Relaxed structures: Ag2AuGaF6

In Ag2AuGaF6, every Ag atom was replaced by Na or K. Each began in the structure of Ag2AuGaF6, and the atoms and the lattice relaxed within its symmetry.

Ag2AuGaF6 (C2/m), relaxed in LDA (SIESTA):
{"group": "C2/m", "cell": {"a": 6.762, "b": 7.987, "c": 4.908, "beta": 108.6}, "sites": [["Ag", "4g", 0, 0.175, 0], ["Au", "2c", 0, 0, 0.5], ["F", "4i", 0.1846, 0.5, 0.2662], ["F", "8j", 0.1633, 0.3309, 0.7281], ["Ga", "2d", 0, 0.5, 0.5]]}

Na2AuGaF6 (C2/m), relaxed in r2SCAN (VASP):
{"group": "C2/m", "cell": {"a": 6.925, "b": 8.513, "c": 5.397, "beta": 118.19}, "sites": [["Au", "2c", 0, 0, 0.5], ["F", "4i", 0.1679, 0.5, 0.2864], ["F", "8j", 0.1782, 0.3449, 0.7478], ["Ga", "2d", 0, 0.5, 0.5], ["Na", "4g", 0, 0.2712, 0]]}

Na2AuGaF6 (C2/m), relaxed in LDA (SIESTA):
{"group": "C2/m", "cell": {"a": 6.769, "b": 7.945, "c": 5.306, "beta": 115.72}, "sites": [["Au", "2c", 0, 0, 0.5], ["F", "4i", 0.1675, 0.5, 0.2736], ["F", "8j", 0.1765, 0.3345, 0.74], ["Ga", "2d", 0, 0.5, 0.5], ["Na", "4g", 0, 0.266, 0]]}

K2AuGaF6 (C2/m), relaxed in r2SCAN (VASP):
{"group": "C2/m", "cell": {"a": 7.358, "b": 9.74, "c": 5.892, "beta": 120.44}, "sites": [["Au", "2c", 0, 0, 0.5], ["F", "4i", 0.1831, 0.5, 0.3296], ["F", "8j", 0.1678, 0.3651, 0.7366], ["Ga", "2d", 0, 0.5, 0.5], ["K", "4g", 0, 0.2742, 0]]}

Na2AuGaF6 (C2/m), held on the lattice of Ag2AuGaF6, relaxed in PBEsol (GPAW):
{"group": "C2/m", "cell": {"a": 6.977, "b": 8.517, "c": 5.022, "beta": 110.67}, "sites": [["Au", "2c", 0, 0, 0.5], ["F", "4i", 0.1889, 0.5, 0.2788], ["F", "8j", 0.1693, 0.343, 0.7383], ["Ga", "2d", 0, 0.5, 0.5], ["Na", "4g", 0, 0.2463, 0]]}

Na2AuGaF6 (C2/m), held on the lattice of Ag2AuGaF6, relaxed in r2SCAN (VASP):
{"group": "C2/m", "cell": {"a": 6.994, "b": 8.424, "c": 5.065, "beta": 110.77}, "sites": [["Au", "2c", 0, 0, 0.5], ["F", "4i", 0.1897, 0.5, 0.2857], ["F", "8j", 0.1659, 0.3437, 0.737], ["Ga", "2d", 0, 0.5, 0.5], ["Na", "4g", 0, 0.2475, 0]]}

Na2AuGaF6 (C2/m), held on the lattice of Ag2AuGaF6, relaxed in LDA (SIESTA):
{"group": "C2/m", "cell": {"a": 6.763, "b": 7.984, "c": 4.908, "beta": 108.62}, "sites": [["Au", "2c", 0, 0, 0.5], ["F", "4i", 0.1848, 0.5, 0.2587], ["F", "8j", 0.1739, 0.3354, 0.7254], ["Ga", "2d", 0, 0.5, 0.5], ["Na", "4g", 0, 0.2485, 0]]}
